Crystal record: ReNb2S2Se4 (P3m1)

This crystal was built from TaPt2S2Se4 (P3m1; itself made from PtSe2 by substitution) by replacing Pt by Nb, then replacing Ta by Re.

Our DFT code relaxed the cell in r2SCAN+rVV10, with our DFT code's soft PAW datasets, plane waves to 500 eV, Gaussian smearing of 0.1 eV. That geometry also served for the hybrid HSE06 (our DFT code). A copy was also relaxed with rVV10 (our DFT code).

Computing times, on virtual CPUs of a shared AMD EPYC server
Method | k-points | One run
r2SCAN+rVV10 (our DFT code) | 10×10×2 | 90 s on 2 CPUs
rVV10 (our DFT code) | 10×10×2 | 72 s on 1 CPU
r2SCAN+rVV10+SOC (VASP) | 10×10×2 | not given
r2SCAN (VASP) | 10×10×2 | not given
mTASK (VASP) | 10×10×2 | not given
HSE06 (our DFT code) | 10×10×2 | 6.3 min on 12 CPUs
One run is the wall time to compute the 9-atom cell from scratch, at fixed geometry with those k-points, plus any analysis of its bands, orbitals and charges, which differs between methods.

A machine-learned potential finds that this structure, once disturbed, distorts and gains at least 121 meV per atom. r2SCAN+rVV10 tends to overstate a metal's moments. The formation energy's elemental references include the S8 molecule. HSE06 tends to make a metal's bands too wide and its moments too large, so a GGA is often nearer to measurement. Bulk ReNb2S2Se4 was computed with parallel spins. At its relaxed geometry under rVV10, the lower of two antiparallel starts ends within 15 meV per magnetic atom, so the true order is left open.

The crystal is trigonal (P3m1). Its primitive cell in fractional coordinates:
a, b, c = 3.434, 3.434, 18.221 Å; α, β, γ = 90°, 90°, 120°
S 0.6667 0.3333 0.248
S 0.3333 0.6667 0.096
Se 0.6667 0.3333 0.5718
Se 0.3333 0.6667 0.4081
Se 0.6667 0.3333 0.9219
Se 0.3333 0.6667 0.7553
Re 0 0 0.3211
Nb 0 0 0.0143
Nb 0 0 0.6635

At 0 K, r2SCAN+rVV10 finds no imaginary vibration at the zone centre.

Method | Formation energy (eV/atom) | Spin moment per atom (μB) | Volume per atom (Å³) | Bulk modulus (GPa)
r2SCAN+rVV10 | −0.744 | 0.11 | 20.68 | n/a
HSE06 | n/a | 0.14 | n/a | n/a
rVV10 | −0.607 | 0.08 | 21.27 | 43

It has no band gap in r2SCAN+rVV10, and the states at the Fermi level are mainly Nb d and Re d. It has none in HSE06 either. mTASK in the program VASP disagrees on the spin moment per atom, giving 0.33 μB.